Relaxed structures: KH2PO3S

In KH2PO3S, every S atom was replaced by Se or Te. Each began in the structure of KH2PO3S, and the atoms and the lattice relaxed within its symmetry.

KH2PO3S (Cm), relaxed in WC (GPAW):
{"group": "Cm", "cell": {"a": 6.524, "b": 6.281, "c": 5.974, "beta": 109.67}, "sites": [["H", "4b", 0.0214, 0.1839, 0.189], ["K", "2a", 0.3401, 0.5, 0.6141], ["O", "2a", 0.1039, 0, 0.0986], ["O", "4b", 0.4591, 0.1977, 0.2724], ["P", "2a", 0.3462, 0, 0.1109], ["S", "2a", 0.3832, 0, 0.7954]]}

KH2PO3Se (Cm), relaxed in r2SCAN (VASP):
{"group": "Cm", "cell": {"a": 6.539, "b": 6.362, "c": 6.054, "beta": 109.43}, "sites": [["H", "4b", 0.0169, 0.1911, 0.1931], ["K", "2a", 0.3443, 0.5, 0.6054], ["O", "2a", 0.1064, 0, 0.1042], ["O", "4b", 0.4573, 0.1937, 0.2723], ["P", "2a", 0.3434, 0, 0.1161], ["Se", "2a", 0.3918, 0, 0.7855]]}

KH2PO3Se (Cm), relaxed in WC (GPAW):
{"group": "Cm", "cell": {"a": 6.557, "b": 6.349, "c": 6.112, "beta": 109.48}, "sites": [["H", "4b", 0.0202, 0.1863, 0.1909], ["K", "2a", 0.3402, 0.5, 0.6107], ["O", "2a", 0.1051, 0, 0.1062], ["O", "4b", 0.4592, 0.1959, 0.2721], ["P", "2a", 0.3451, 0, 0.1159], ["Se", "2a", 0.3851, 0, 0.783]]}

KH2PO3Te (Cm), relaxed in WC (GPAW):
{"group": "Cm", "cell": {"a": 6.693, "b": 6.414, "c": 6.46, "beta": 108.09}, "sites": [["H", "4b", 0.0198, 0.1893, 0.1959], ["K", "2a", 0.3345, 0.5, 0.5718], ["O", "2a", 0.1126, 0, 0.1297], ["O", "4b", 0.4569, 0.1945, 0.2714], ["P", "2a", 0.3434, 0, 0.1273], ["Te", "2a", 0.3903, 0, 0.7787]]}
